Computed properties of Sn3PbI8 (P-3m1)

Sn3PbI8 was modelled from PbI2 (P-3m1) by replacing 75% of the Pb by Sn in an ordered pattern.

We optimised the atoms and lattice with plane-wave PBE+D3(BJ) in VASP, keeping the symmetry.

Computing times, on virtual CPUs of a shared server
Method | k-points | One run
PBE+D3(BJ) (VASP) | 4×3×3 | 4.7 min on 1 CPU
One run is the wall time to compute the 12-atom cell from scratch, at fixed geometry with those k-points, plus any analysis of its bands, orbitals and charges, which differs between methods.

Spin-orbit coupling is left out of the properties listed below, though the crystal holds I and Pb. The formation energy's elemental references include the I2 molecule.

The crystal is trigonal (P-3m1). Its primitive cell in POSCAR format:
Sn3PbI8
1.0
0 0 6.9694
8.984 0 0
-4.492 7.7803 0
I Sn Pb
8 3 1
Direct
0.73 0.3311 0.1621
0.73 0.3311 0.6689
0.7339 0.8333 0.1667
0.73 0.8379 0.6689
0.27 0.1621 0.3311
0.2661 0.1667 0.8333
0.27 0.6689 0.3311
0.27 0.6689 0.8379
0 0 0
0 0 0.5
0 0.5 0
0 0.5 0.5

Sn has 6 I at 3.19 Å; Pb has 6 I at 3.23 Å.

At 0 K, PBE+D3(BJ) finds no imaginary vibration at the zone centre.

Property | PBE+D3(BJ)
Band gap (eV) | 1.78
Formation energy (eV/atom) | −0.852
Volume per atom (Å³) | 40.60
Mean static permittivity | 20.8
Bulk modulus (GPa) | 14
Harmonic-mean electron mass (m_e) | 0.309
Harmonic-mean hole mass (m_e) | 0.68
Long-wavelength refractive index | 2.61
Shear modulus (GPa) | 7

In PBE+D3(BJ) the gap is direct in this ordered cell; the valence edge is mainly I p and Sn s; the conduction edge is mainly Sn p and I s.